Relaxed structures: AlBNSb

In AlBNSb, every Al atom was replaced by Ga or In. Each began in the structure of AlBNSb, and the atoms and the lattice relaxed within its symmetry.

AlBNSb (R3m), relaxed in vdW-DF-C09 (SIESTA):
{"group": "R3m", "cell": {"a": 3.429, "c": 17.353}, "sites": [["Al", "3a", 0, 0, 0.5227], ["B", "3a", 0, 0, 0.9756], ["N", "3a", 0, 0, 0.8842], ["Sb", "3a", 0, 0, 0.3675]]}

GaBNSb (R3m), relaxed in PBEsol (VASP):
{"group": "R3m", "cell": {"a": 3.465, "c": 17.338}, "sites": [["B", "3a", 0, 0, 0.0236], ["Ga", "3a", 0, 0, 0.4803], ["N", "3a", 0, 0, 0.1124], ["Sb", "3a", 0, 0, 0.6337]]}

GaBNSb (R3m), relaxed in vdW-DF-C09 (SIESTA):
{"group": "R3m", "cell": {"a": 3.498, "c": 17.409}, "sites": [["B", "3a", 0, 0, 0.0229], ["Ga", "3a", 0, 0, 0.4809], ["N", "3a", 0, 0, 0.1122], ["Sb", "3a", 0, 0, 0.6341]]}

InBNSb (R3m), relaxed in vdW-DF-C09 (SIESTA):
{"group": "R3m", "cell": {"a": 3.655, "c": 18.171}, "sites": [["B", "3a", 0, 0, 0.9778], ["In", "3a", 0, 0, 0.5173], ["N", "3a", 0, 0, 0.8933], ["Sb", "3a", 0, 0, 0.3616]]}

GaBNSb (R3m), held on the lattice of AlBNSb, relaxed in PBEsol (VASP):
{"group": "R3m", "cell": {"a": 3.398, "c": 17.326}, "sites": [["B", "3a", 0, 0, 0.9761], ["Ga", "3a", 0, 0, 0.5194], ["N", "3a", 0, 0, 0.8873], ["Sb", "3a", 0, 0, 0.3672]]}

GaBNSb (R3m), held on the lattice of AlBNSb, relaxed in vdW-DF-C09 (SIESTA):
{"group": "R3m", "cell": {"a": 3.429, "c": 17.348}, "sites": [["B", "3a", 0, 0, 0.9769], ["Ga", "3a", 0, 0, 0.519], ["N", "3a", 0, 0, 0.8874], ["Sb", "3a", 0, 0, 0.3666]]}
